Relaxed structures: Sr2Ni3

Films of Sr2Ni3 with (10-10) faces were cut to different thicknesses. Each has the bulk's composition, and bare surfaces. The in-plane lattice was held at the bulk's, and all atoms relaxed.

Sr2Ni3 (P-3m1), relaxed in r2SCAN+rVV10 (our DFT code):
{"group": "P-3m1", "cell": {"a": 4.056, "c": 8.63}, "sites": [["Ni", "1a", 0, 0, 0], ["Ni", "2d", "1/3", "2/3", 0.9615], ["Sr", "2d", "1/3", "2/3", 0.2785]]}

Sr2Ni3 (P-3m1), relaxed in WC (SIESTA):
{"group": "P-3m1", "cell": {"a": 4.027, "c": 8.436}, "sites": [["Ni", "1a", 0, 0, 0], ["Ni", "2d", "1/3", "2/3", 0.9576], ["Sr", "2d", "1/3", "2/3", 0.2824]]}

The (10-10) surface of Sr2Ni3 (P-3m1), 3.5 Å film, spin-polarized, relaxed in r2SCAN (our DFT code):
5
Lattice="4.0728 0 0 0 8.6953 0 0 0 15.3385" pbc="T T F"
Ni 0 8.408 6.577
Sr 0 2.449 6.983
Ni 2.036 0 7.669
Sr 0 6.247 8.355
Ni 0 0.287 8.762

The (10-10) surface of Sr2Ni3 (P-3m1), 3.5 Å film, spin-polarized, relaxed in PBEsol (our DFT code):
5
Lattice="4.0503 0 0 0 8.5338 0 0 0 15.3385" pbc="T T F"
Ni 0 8.207 6.577
Sr 0 2.366 6.925
Ni 2.025 0 7.669
Sr 0 6.167 8.414
Ni 0 0.326 8.762

The (10-10) surface of Sr2Ni3 (P-3m1), 3.5 Å film, spin-polarized, relaxed in r2SCAN+rVV10 (our DFT code):
5
Lattice="4.0556 0 0 0 8.6299 0 0 0 15.3385" pbc="T T F"
Ni 0 8.319 6.584
Sr 0 2.432 6.932
Ni 2.028 0 7.669
Sr 0 6.198 8.406
Ni 0 0.311 8.755

The (10-10) surface of Sr2Ni3 (P-3m1), 3.5 Å film, spin-polarized, relaxed in WC (SIESTA):
5
Lattice="4.0266 0 0 0 8.4361 0 0 0 15.3385" pbc="T T F"
Ni 0 8.186 6.56
Sr 0 2.373 7.084
Ni 2.013 0 7.669
Sr 0 6.063 8.255
Ni 0 0.25 8.778

The (10-10) surface of Sr2Ni3 (P-3m1), 7.0 Å film, spin-polarized, relaxed in r2SCAN (our DFT code):
10
Lattice="4.0728 0 0 0 8.6953 0 0 0 18.8461" pbc="T T F"
Ni 0 8.458 6.638
Sr 0 2.479 6.67
Ni 2.036 0.233 7.687
Sr 0 6.276 8.6
Ni 0 0.406 8.899
Ni 2.036 8.289 9.947
Sr 2.036 2.419 10.246
Ni 0 8.463 11.159
Ni 2.036 0.237 12.208
Sr 2.036 6.216 12.177

The (10-10) surface of Sr2Ni3 (P-3m1), 7.0 Å film, spin-polarized, relaxed in PBEsol (our DFT code):
10
Lattice="4.0503 0 0 0 8.5338 0 0 0 18.8461" pbc="T T F"
Sr 0 2.395 6.64
Ni 0 8.265 6.665
Ni 2.025 0.218 7.693
Sr 0 6.166 8.65
Ni 0 0.418 8.896
Ni 2.025 8.116 9.95
Sr 2.025 2.368 10.196
Ni 0 8.316 11.153
Ni 2.025 0.269 12.181
Sr 2.025 6.139 12.206

The (10-10) surface of Sr2Ni3 (P-3m1), 7.0 Å film, spin-polarized, relaxed in r2SCAN+rVV10 (our DFT code):
10
Lattice="4.0556 0 0 0 8.6299 0 0 0 18.8461" pbc="T T F"
Ni 0 8.384 6.643
Sr 0 2.468 6.668
Ni 2.028 0.228 7.69
Sr 0 6.218 8.607
Ni 0 0.407 8.9
Ni 2.028 8.223 9.946
Sr 2.028 2.411 10.239
Ni 0 8.402 11.156
Ni 2.028 0.246 12.203
Sr 2.028 6.162 12.178

The (10-10) surface of Sr2Ni3 (P-3m1), 7.0 Å film, spin-polarized, relaxed in WC (SIESTA):
10
Lattice="4.0266 0 0 0 8.4361 0 0 0 18.8461" pbc="T T F"
Sr 0 2.422 6.707
Ni 0 8.205 6.694
Ni 2.013 0.254 7.695
Sr 0 6.074 8.632
Ni 0 0.445 8.916
Ni 2.013 7.992 9.93
Sr 2.013 2.362 10.214
Ni 0 8.183 11.151
Sr 2.013 6.014 12.139
Ni 2.013 0.231 12.153

The (10-10) surface of Sr2Ni3 (P-3m1), 10.5 Å film, relaxed in r2SCAN (our DFT code):
15
Lattice="4.0728 0 0 0 8.6953 0 0 0 22.3538" pbc="T T F"
Sr 0 2.457 6.566
Ni 0 8.477 6.65
Ni 2.036 0.261 7.695
Sr 0 6.365 8.616
Ni 0 0.454 8.889
Ni 2.036 8.413 9.991
Sr 2.036 2.481 10.105
Ni 0 0 11.177
Sr 2.036 6.215 12.249
Ni 2.036 0.283 12.363
Ni 0 8.242 13.465
Sr 0 2.331 13.738
Ni 2.036 8.435 14.659
Ni 0 0.218 15.704
Sr 0 6.239 15.788

The (10-10) surface of Sr2Ni3 (P-3m1), 10.5 Å film, relaxed in PBEsol (our DFT code):
15
Lattice="4.0503 0 0 0 8.5338 0 0 0 22.3538" pbc="T T F"
Sr 0 2.409 6.604
Ni 0 8.293 6.659
Ni 2.025 0.258 7.702
Sr 0 6.249 8.665
Ni 0 0.467 8.893
Ni 2.025 8.239 9.994
Sr 2.025 2.438 10.105
Ni 0 0 11.177
Sr 2.025 6.096 12.248
Ni 2.025 0.295 12.36
Ni 0 8.066 13.46
Sr 0 2.285 13.689
Ni 2.025 8.275 14.652
Ni 0 0.24 15.695
Sr 0 6.125 15.75

The (10-10) surface of Sr2Ni3 (P-3m1), 10.5 Å film, relaxed in r2SCAN+rVV10 (our DFT code):
15
Lattice="4.0556 0 0 0 8.6299 0 0 0 22.3538" pbc="T T F"
Sr 0 2.445 6.575
Ni 0 8.4 6.659
Ni 2.028 0.255 7.704
Sr 0 6.303 8.632
Ni 0 0.453 8.894
Ni 2.028 8.343 9.994
Sr 2.028 2.471 10.108
Ni 0 0 11.177
Sr 2.028 6.159 12.245
Ni 2.028 0.287 12.36
Ni 0 8.177 13.459
Sr 0 2.326 13.722
Ni 2.028 8.375 14.65
Ni 0 0.23 15.695
Sr 0 6.185 15.779

The (10-10) surface of Sr2Ni3 (P-3m1), 10.5 Å film, relaxed in WC (SIESTA):
15
Lattice="4.0266 0 0 0 8.4361 0 0 0 22.3538" pbc="T T F"
Sr 0 2.44 6.671
Ni 0 8.236 6.691
Ni 2.013 0.3 7.713
Sr 0 6.169 8.675
Ni 0 0.502 8.912
Ni 2.013 8.128 9.991
Sr 2.013 2.452 10.135
Ni 0 0 11.177
Sr 2.013 5.984 12.219
Ni 2.013 0.309 12.362
Ni 0 7.934 13.442
Sr 0 2.267 13.679
Ni 2.013 8.136 14.641
Ni 0 0.2 15.662
Sr 0 5.997 15.683
